Trigonal KNaIn7 from first principles

KNaIn7 was built from K2Pb7 (P-3m1; itself made from Rb2Hg7 by substitution) by replacing 50% of the K by Na in an ordered pattern, then replacing Pb by In.

The geometry is from PBE (420 eV cutoff) under symmetry constraints.

Computing times, on virtual CPUs of a shared Intel Xeon (Granite Rapids) server
Method | k-points | One run
PBE | 5×5×4 | 70 s on 1 CPU
r2SCAN+SOC | 5×5×4 | 5 min on 2 CPUs
One run is the wall time to compute the 9-atom cell from scratch, at fixed geometry with those k-points, plus any analysis of its bands, orbitals and charges, which differs between methods.

The density of states is a broadened average over interpolated bands, and can be 20% or more from the value at the Fermi level itself.

The crystal is trigonal, P3m1 (No. 156), with a = 6.817 Å, c = 6.748 Å. Its sites are Na 1b (1/3, 2/3, 0.855); K 1c (2/3, 1/3, 0.139); In 3d (0.1787, 0.3574, 0.337), 3d (0.3557, 0.1779, 0.666), 1a (0, 0, 0.000).

Property | PBE
Formation energy (eV/atom) | −0.085
Volume per atom (Å³) | 30.17
Density of states at E_F (states/eV per atom) | 0.47

It has no band gap in PBE, and the states at the Fermi level are mainly In p. The machine-learned potential PET-OMat-S has no result, as it relaxes the crystal to another structure.